Hexagonal Hf2ZrRuN4 from first principles

This crystal was derived from Hf2ZrTiN4 (P-6m2; itself made from ZrN by substitution) by replacing Ti by Ru.

How was it computed?
Structure relaxed by r2SCAN in our DFT code. Relaxed separately: the hybrid HSE06 (our DFT code), PBEsol (our DFT code) and the machine-learned potential PET-MAD-S 1.6.

Computing times, on virtual CPUs of a shared AMD EPYC server
Method | k-points | One run
r2SCAN (our DFT code) | 14×14×4 | 85 s on 1 CPU
PBEsol (our DFT code) | 14×14×4 | 61 s on 1 CPU
TM (VASP) | 14×14×4 | not given
r2SCAN+D3(BJ)-ATM+SOC (our DFT code) | 14×14×4 | 2 min on 2 CPUs
HSE06 (our DFT code) | 11×11×3 | 78 s on 4 CPUs
PET-MAD-S 1.6 | n/a | under 1 s on 1 CPU
PBEsol+DMFT (w2dynamics) | 18×18×6 | not given
One run is the wall time to compute the 8-atom cell from scratch, at fixed geometry with those k-points, plus any analysis of its bands, orbitals and charges, which differs between methods. DMFT's k-points and times are for primitive cells, which can have fewer atoms, and one run covers its bands and all the iterations of its loop.

A machine-learned potential finds that this structure, once disturbed, distorts and gains at least 132 meV per atom. HSE06 tends to make a metal's bands too wide and its moments too large, so a GGA is often nearer to measurement. The density of states is a broadened average over interpolated bands, and can be 20% or more from the value at the Fermi level itself.

Where are the atoms?
The crystal is hexagonal (P-6m2). Its primitive cell in extended XYZ format, in Å:
8
Lattice="3.135 0 0 -1.5675 2.715 0 0 0 10.7167" pbc="T T T"
N 1.567 0.905 9.336
N 1.567 0.905 1.381
N 1.567 0.905 4.033
N 1.567 0.905 6.684
Ru 0 0 5.358
Zr 0 0 0
Hf 0 1.81 2.778
Hf 0 1.81 7.939

What does the calculation predict?
Property | Method and value
Formation energy (eV/atom) | r2SCAN gives −1.065, HSE06 gives −0.951, PBEsol gives −1.069, PET-MAD-S 1.6 gives −1.156
Volume per atom (Å³) | r2SCAN gives 11.40, HSE06 gives 11.29, PBEsol gives 11.14, PET-MAD-S 1.6 gives 11.24
Density of states at E_F (states/eV per atom) | r2SCAN gives 0.52, HSE06 gives 0.34, PBEsol gives 0.56
Highest phonon at Γ (cm⁻¹) | PBEsol gives 636, PET-MAD-S 1.6 gives 643

It has no band gap in r2SCAN. It has none in HSE06 either. Dynamical mean-field theory (PBEsol+DMFT in w2dynamics; U = 4.8 eV and J = 0.62 eV on Ru d; a static U of 6 eV on N p) describes the paramagnet at 600 K. Such results depend on U and J, and some true Mott insulators stay metals. The paramagnet is a Fermi liquid. It has a mass enhancement of 1.2 and no large unscreened d moment.

What is known of its stability?
At 0 K, PBEsol finds it unstable, with imaginary vibration at the zone centre (down to 320i cm⁻¹).